Relaxed structures: Lu3Cu3SeS5

Shear strain was applied to Lu3Cu3SeS5 between [1-100] and [11-20]. The strain is the decrease of the right angle between them, in hundredths of a radian. Indices refer to the conventional cell of the ordered crystal (P31m). On the hexagonal axes of the simpler crystal in which S and Se aren't told apart, [11-20] is of the type <10-10> and [1-100] is of the type <11-20>. Only the atoms relaxed in the strained cells.

Lu3Cu3SeS5 (P31m), relaxed in r2SCAN+D4:
{"group": "P31m", "cell": {"a": 6.695, "c": 6.076}, "sites": [["Cu", "3c", 0, 0.3546, 0.9975], ["Lu", "3c", 0, 0.6643, 0.3979], ["S", "2b", "1/3", "2/3", 0.1315], ["S", "3c", 0, 0.3333, 0.624], ["Se", "1a", 0, 0, 0.1133]]}

Lu3Cu3SeS5 (P31m), +1.5% shear strain between [1-100] and [11-20], relaxed in HSE06:
12
Lattice="0 0 6.1719 -5.8352 3.3397 0 -0.0508 -6.7673 0" pbc="T T T"
Se -5.867 -1.172 0.736
S -3.94 -4.539 0.852
S -1.961 -1.144 0.852
Lu -3.911 -2.292 2.47
Lu -0.017 -2.241 2.467
Lu -1.957 1.106 2.463
S -5.876 -3.427 3.831
S -1.966 -3.4 3.831
S -3.895 -0.028 3.83
Cu -2.115 -3.329 6.126
Cu -0.016 -0.143 6.127
Cu -3.796 0.044 6.128

Lu3Cu3SeS5 (P31m), +1.5% shear strain between [1-100] and [11-20], relaxed in PBEsol:
12
Lattice="0 0 6.0138 -5.7372 3.2836 0 -0.0499 -6.6536 0" pbc="T T T"
Cu -2.078 -3.275 0.009
Cu -0.018 -0.137 0.01
Cu -3.738 0.041 0.011
Se -5.769 -1.152 0.655
S -3.874 -4.462 0.771
S -1.929 -1.126 0.771
Lu -3.843 -2.254 2.386
Lu -5.752 1.082 2.382
Lu -1.925 1.086 2.378
S -5.776 -3.369 3.761
S -1.931 -3.343 3.761
S -3.828 -0.028 3.761

Lu3Cu3SeS5 (P31m), +1.5% shear strain between [1-100] and [11-20], relaxed in r2SCAN:
12
Lattice="0 0 6.0997 -5.7939 3.316 0 -0.0504 -6.7193 0" pbc="T T T"
Se -5.825 -1.163 0.696
S -3.912 -4.506 0.805
S -1.947 -1.136 0.805
Lu -3.882 -2.277 2.432
Lu -5.81 1.092 2.428
Lu -1.944 1.097 2.425
S -5.834 -3.404 3.803
S -1.953 -3.376 3.803
S -3.866 -0.028 3.803
Cu -2.102 -3.305 6.082
Cu -0.017 -0.144 6.083
Cu -3.768 0.045 6.083

Lu3Cu3SeS5 (P31m), +1.5% shear strain between [1-100] and [11-20], relaxed in r2SCAN+D4:
12
Lattice="0 0 6.0759 -5.7727 3.3039 0 -0.0502 -6.6947 0" pbc="T T T"
Se -5.804 -1.159 0.688
S -3.898 -4.49 0.799
S -1.94 -1.132 0.799
Lu -3.867 -2.268 2.421
Lu -5.788 1.088 2.418
Lu -1.937 1.093 2.414
S -5.812 -3.391 3.791
S -1.944 -3.364 3.791
S -3.852 -0.028 3.791
Cu -2.094 -3.293 6.06
Cu -0.018 -0.142 6.061
Cu -3.756 0.044 6.062

Lu3Cu3SeS5 (P31m), +3% shear strain between [1-100] and [11-20], relaxed in HSE06:
12
Lattice="0 0 6.1719 -5.8099 3.2957 0 -0.1015 -6.7673 0" pbc="T T T"
Se -5.873 -1.215 0.736
S -3.972 -4.565 0.852
S -1.968 -1.16 0.852
Lu -3.928 -2.322 2.474
Lu -5.843 1.054 2.467
Lu -1.949 1.091 2.461
S -5.891 -3.472 3.831
S -1.978 -3.417 3.831
S -3.882 -0.057 3.83
Cu -2.153 -3.345 6.125
Cu -0.032 -0.143 6.127
Cu -3.809 0.017 6.128

Lu3Cu3SeS5 (P31m), +3% shear strain between [1-100] and [11-20], relaxed in PBEsol:
12
Lattice="0 0 6.0138 -5.7122 3.2403 0 -0.0998 -6.6536 0" pbc="T T T"
Cu -2.116 -3.291 0.007
Cu -0.035 -0.137 0.009
Cu -3.752 0.015 0.012
Se -5.775 -1.195 0.655
S -3.907 -4.487 0.77
S -1.937 -1.142 0.77
Lu -3.858 -2.283 2.39
Lu -5.742 1.038 2.382
Lu -1.915 1.071 2.375
S -5.79 -3.413 3.761
S -1.942 -3.36 3.761
S -3.814 -0.055 3.761

Lu3Cu3SeS5 (P31m), +3% shear strain between [1-100] and [11-20], relaxed in r2SCAN:
12
Lattice="0 0 6.0997 -5.7687 3.2724 0 -0.1008 -6.7193 0" pbc="T T T"
Se -5.831 -1.207 0.696
S -3.944 -4.533 0.805
S -1.954 -1.152 0.805
Lu -3.898 -2.306 2.436
Lu -5.8 1.048 2.429
Lu -1.935 1.082 2.422
S -5.849 -3.448 3.803
S -1.965 -3.392 3.803
S -3.853 -0.056 3.803
Cu -2.14 -3.321 6.081
Cu -0.034 -0.144 6.082
Cu -3.781 0.019 6.083

Lu3Cu3SeS5 (P31m), +3% shear strain between [1-100] and [11-20], relaxed in r2SCAN+D4:
12
Lattice="0 0 6.0759 -5.7476 3.2604 0 -0.1004 -6.6947 0" pbc="T T T"
Se -5.81 -1.202 0.688
S -3.93 -4.516 0.799
S -1.948 -1.148 0.799
Lu -3.883 -2.297 2.425
Lu -5.778 1.044 2.418
Lu -1.927 1.078 2.411
S -5.826 -3.435 3.791
S -1.956 -3.38 3.791
S -3.839 -0.056 3.791
Cu -2.133 -3.309 6.059
Cu -0.035 -0.143 6.06
Cu -3.771 0.018 6.062

Lu3Cu3SeS5 (P31m), +4.5% shear strain between [1-100] and [11-20], relaxed in HSE06:
12
Lattice="0 0 6.1719 -5.7845 3.2518 0 -0.1523 -6.7673 0" pbc="T T T"
Se -5.879 -1.258 0.735
S -4.004 -4.591 0.851
S -1.975 -1.174 0.851
Lu -3.945 -2.351 2.478
Lu -5.834 1.009 2.468
Lu -1.94 1.076 2.458
S -5.906 -3.516 3.831
S -1.991 -3.433 3.831
S -3.87 -0.085 3.83
Cu -2.19 -3.361 6.124
Cu -0.048 -0.145 6.126
Cu -3.822 -0.01 6.129

Lu3Cu3SeS5 (P31m), +4.5% shear strain between [1-100] and [11-20], relaxed in PBEsol:
12
Lattice="0 0 6.0138 -5.6873 3.1971 0 -0.1497 -6.6536 0" pbc="T T T"
Cu -2.155 -3.307 0.006
Cu -0.052 -0.139 0.008
Cu -3.766 -0.011 0.012
Se -5.782 -1.238 0.655
S -3.94 -4.513 0.77
S -1.945 -1.158 0.77
Lu -3.874 -2.311 2.395
Lu -5.732 0.995 2.383
Lu -1.906 1.057 2.373
S -5.804 -3.457 3.761
S -1.953 -3.377 3.761
S -3.8 -0.083 3.762

Lu3Cu3SeS5 (P31m), +4.5% shear strain between [1-100] and [11-20], relaxed in r2SCAN:
12
Lattice="0 0 6.0997 -5.7435 3.2287 0 -0.1512 -6.7193 0" pbc="T T T"
Se -5.837 -1.25 0.696
S -3.976 -4.558 0.804
S -1.962 -1.167 0.804
Lu -3.915 -2.335 2.44
Lu -5.791 1.004 2.43
Lu -1.926 1.068 2.419
S -5.864 -3.493 3.803
S -1.978 -3.409 3.804
S -3.841 -0.084 3.803
Cu -2.177 -3.337 6.081
Cu -0.05 -0.146 6.081
Cu -3.794 -0.007 6.083

Lu3Cu3SeS5 (P31m), +4.5% shear strain between [1-100] and [11-20], relaxed in r2SCAN+D4:
12
Lattice="0 0 6.0759 -5.7225 3.2169 0 -0.1506 -6.6947 0" pbc="T T T"
Se -5.816 -1.245 0.688
S -3.962 -4.542 0.798
S -1.955 -1.163 0.798
Lu -3.899 -2.326 2.429
Lu -5.768 1 2.419
Lu -1.917 1.064 2.409
S -5.841 -3.479 3.792
S -1.968 -3.396 3.792
S -3.825 -0.084 3.791
Cu -2.171 -3.325 6.058
Cu -0.052 -0.145 6.059
Cu -3.785 -0.009 6.062
